Relaxed structures: Rb2LiCdF6

In Rb2LiCdF6, one Li atom in 4 was replaced by Na, Mg or K. All runs used one cell of 40 atoms, in which the atoms and the lattice relaxed.

Rb2LiCdF6 (Fm-3m), relaxed in r2SCAN+D4:
{"group": "Fm-3m", "cell": {"a": 8.371}, "sites": [["Cd", "4b", 0, 0, 0.5], ["F", "24e", 0, 0, 0.2447], ["Li", "4a", 0, 0, 0], ["Rb", "8c", 0.25, 0.25, 0.25]]}

Rb2LiCdF6 (Fm-3m), relaxed in HSE06:
{"group": "Fm-3m", "cell": {"a": 8.482}, "sites": [["Cd", "4b", 0, 0, 0.5], ["F", "24e", 0, 0, 0.2472], ["Li", "4a", 0, 0, 0], ["Rb", "8c", 0.25, 0.25, 0.25]]}

Rb2LiCdF6 (Fm-3m), relaxed in HSE12:
{"group": "Fm-3m", "cell": {"a": 8.452}, "sites": [["Cd", "4b", 0, 0, 0.5], ["F", "24e", 0, 0, 0.2472], ["Li", "4a", 0, 0, 0], ["Rb", "8c", 0.25, 0.25, 0.25]]}

Na substituting for Li in Rb2LiCdF6 (Fm-3m), 1 in 4, relaxed in r2SCAN:
{"group": "Pm-3m", "cell": {"a": 8.478}, "sites": [["Cd", "1b", 0.5, 0.5, 0.5], ["Cd", "3d", 0, 0, 0.5], ["F", "6e", 0, 0, 0.2554], ["F", "6f", 0.2465, 0.5, 0.5], ["F", "12h", 0, 0.2549, 0.5], ["Li", "3c", 0, 0.5, 0.5], ["Na", "1a", 0, 0, 0], ["Rb", "8g", 0.2528, 0.2528, 0.2528]]}

Na substituting for Li in Rb2LiCdF6 (Fm-3m), 1 in 4, relaxed in PBEsol:
{"group": "Pm-3m", "cell": {"a": 8.482}, "sites": [["Cd", "1b", 0.5, 0.5, 0.5], ["Cd", "3d", 0, 0, 0.5], ["F", "6e", 0, 0, 0.2561], ["F", "6f", 0.247, 0.5, 0.5], ["F", "12h", 0, 0.2545, 0.5], ["Li", "3c", 0, 0.5, 0.5], ["Na", "1a", 0, 0, 0], ["Rb", "8g", 0.2531, 0.2531, 0.2531]]}

Na substituting for Li in Rb2LiCdF6 (Fm-3m), 1 in 4, relaxed in r2SCAN+D4:
{"group": "Pm-3m", "cell": {"a": 8.454}, "sites": [["Cd", "1b", 0.5, 0.5, 0.5], ["Cd", "3d", 0, 0, 0.5], ["F", "6e", 0, 0, 0.2551], ["F", "6f", 0.2461, 0.5, 0.5], ["F", "12h", 0, 0.2553, 0.5], ["Li", "3c", 0, 0.5, 0.5], ["Na", "1a", 0, 0, 0], ["Rb", "8g", 0.2527, 0.2527, 0.2527]]}

Na substituting for Li in Rb2LiCdF6 (Fm-3m), 1 in 4, relaxed in HSE06:
{"group": "Pm-3m", "cell": {"a": 8.569}, "sites": [["Cd", "1b", 0.5, 0.5, 0.5], ["Cd", "3d", 0, 0, 0.5], ["F", "6e", 0, 0, 0.2591], ["F", "6f", 0.2488, 0.5, 0.5], ["F", "12h", 0, 0.2536, 0.5], ["Li", "3c", 0, 0.5, 0.5], ["Na", "1a", 0, 0, 0], ["Rb", "8g", 0.2546, 0.2546, 0.2546]]}

Na substituting for Li in Rb2LiCdF6 (Fm-3m), 1 in 4, relaxed in HSE12:
{"group": "Pm-3m", "cell": {"a": 8.54}, "sites": [["Cd", "1b", 0.5, 0.5, 0.5], ["Cd", "3d", 0, 0, 0.5], ["F", "6e", 0, 0, 0.2619], ["F", "6f", 0.2475, 0.5, 0.5], ["F", "12h", 0, 0.2535, 0.5], ["Li", "3c", 0, 0.5, 0.5], ["Na", "1a", 0, 0, 0], ["Rb", "8g", 0.2572, 0.2572, 0.2572]]}

Mg substituting for Li in Rb2LiCdF6 (Fm-3m), 1 in 4, relaxed in r2SCAN:
{"group": "Pm-3m", "cell": {"a": 8.416}, "sites": [["Cd", "1b", 0.5, 0.5, 0.5], ["Cd", "3d", 0, 0, 0.5], ["F", "6e", 0, 0, 0.2358], ["F", "6f", 0.2439, 0.5, 0.5], ["F", "12h", 0, 0.2529, 0.5], ["Li", "3c", 0, 0.5, 0.5], ["Mg", "1a", 0, 0, 0], ["Rb", "8g", 0.2513, 0.2513, 0.2513]]}

Mg substituting for Li in Rb2LiCdF6 (Fm-3m), 1 in 4, relaxed in PBEsol:
{"group": "Pm-3m", "cell": {"a": 8.418}, "sites": [["Cd", "1b", 0.5, 0.5, 0.5], ["Cd", "3d", 0, 0, 0.5], ["F", "6e", 0, 0, 0.2362], ["F", "6f", 0.2445, 0.5, 0.5], ["F", "12h", 0, 0.2525, 0.5], ["Li", "3c", 0, 0.5, 0.5], ["Mg", "1a", 0, 0, 0], ["Rb", "8g", 0.2514, 0.2514, 0.2514]]}

Mg substituting for Li in Rb2LiCdF6 (Fm-3m), 1 in 4, relaxed in r2SCAN+D4:
{"group": "Pm-3m", "cell": {"a": 8.394}, "sites": [["Cd", "1b", 0.5, 0.5, 0.5], ["Cd", "3d", 0, 0, 0.5], ["F", "6e", 0, 0, 0.2358], ["F", "6f", 0.2436, 0.5, 0.5], ["F", "12h", 0, 0.2533, 0.5], ["Li", "3c", 0, 0.5, 0.5], ["Mg", "1a", 0, 0, 0], ["Rb", "8g", 0.2514, 0.2514, 0.2514]]}

Mg substituting for Li in Rb2LiCdF6 (Fm-3m), 1 in 4, relaxed in HSE06:
{"group": "Pm-3m", "cell": {"a": 8.497}, "sites": [["Cd", "1b", 0.5, 0.5, 0.5], ["Cd", "3d", 0, 0, 0.5], ["F", "6e", 0, 0, 0.2356], ["F", "6f", 0.2431, 0.5, 0.5], ["F", "12h", 0, 0.2489, 0.5], ["Li", "3c", 0, 0.5, 0.5], ["Mg", "1a", 0, 0, 0], ["Rb", "8g", 0.2511, 0.2511, 0.2511]]}

Mg substituting for Li in Rb2LiCdF6 (Fm-3m), 1 in 4, relaxed in HSE12:
{"group": "Pm-3m", "cell": {"a": 8.469}, "sites": [["Cd", "1b", 0.5, 0.5, 0.5], ["Cd", "3d", 0, 0, 0.5], ["F", "6e", 0, 0, 0.2356], ["F", "6f", 0.2417, 0.5, 0.5], ["F", "12h", 0, 0.248, 0.5], ["Li", "3c", 0, 0.5, 0.5], ["Mg", "1a", 0, 0, 0], ["Rb", "8g", 0.2517, 0.2517, 0.2517]]}

K substituting for Li in Rb2LiCdF6 (Fm-3m), 1 in 4, relaxed in r2SCAN:
{"group": "Pm-3m", "cell": {"a": 8.622}, "sites": [["Cd", "1b", 0.5, 0.5, 0.5], ["Cd", "3d", 0, 0, 0.5], ["F", "6e", 0, 0, 0.268], ["F", "6f", 0.248, 0.5, 0.5], ["F", "12h", 0, 0.2537, 0.5], ["K", "1a", 0, 0, 0], ["Li", "3c", 0, 0.5, 0.5], ["Rb", "8g", 0.2576, 0.2576, 0.2576]]}

K substituting for Li in Rb2LiCdF6 (Fm-3m), 1 in 4, relaxed in PBEsol:
{"group": "Pm-3m", "cell": {"a": 8.619}, "sites": [["Cd", "1b", 0.5, 0.5, 0.5], ["Cd", "3d", 0, 0, 0.5], ["F", "6e", 0, 0, 0.2676], ["F", "6f", 0.2484, 0.5, 0.5], ["F", "12h", 0, 0.2533, 0.5], ["K", "1a", 0, 0, 0], ["Li", "3c", 0, 0.5, 0.5], ["Rb", "8g", 0.2581, 0.2581, 0.2581]]}

K substituting for Li in Rb2LiCdF6 (Fm-3m), 1 in 4, relaxed in r2SCAN+D4:
{"group": "Pm-3m", "cell": {"a": 8.598}, "sites": [["Cd", "1b", 0.5, 0.5, 0.5], ["Cd", "3d", 0, 0, 0.5], ["F", "6e", 0, 0, 0.2677], ["F", "6f", 0.2475, 0.5, 0.5], ["F", "12h", 0, 0.2541, 0.5], ["K", "1a", 0, 0, 0], ["Li", "3c", 0, 0.5, 0.5], ["Rb", "8g", 0.2575, 0.2575, 0.2575]]}

K substituting for Li in Rb2LiCdF6 (Fm-3m), 1 in 4, relaxed in HSE06:
{"group": "Pm-3m", "cell": {"a": 8.712}, "sites": [["Cd", "1b", 0.5, 0.5, 0.5], ["Cd", "3d", 0, 0, 0.5], ["F", "6e", 0, 0, 0.2728], ["F", "6f", 0.2468, 0.5, 0.5], ["F", "12h", 0, 0.2507, 0.5], ["K", "1a", 0, 0, 0], ["Li", "3c", 0, 0.5, 0.5], ["Rb", "8g", 0.2623, 0.2623, 0.2623]]}

K substituting for Li in Rb2LiCdF6 (Fm-3m), 1 in 4, relaxed in HSE12:
{"group": "Pm-3m", "cell": {"a": 8.685}, "sites": [["Cd", "1b", 0.5, 0.5, 0.5], ["Cd", "3d", 0, 0, 0.5], ["F", "6e", 0, 0, 0.2747], ["F", "6f", 0.2428, 0.5, 0.5], ["F", "12h", 0, 0.2488, 0.5], ["K", "1a", 0, 0, 0], ["Li", "3c", 0, 0.5, 0.5], ["Rb", "8g", 0.2652, 0.2652, 0.2652]]}
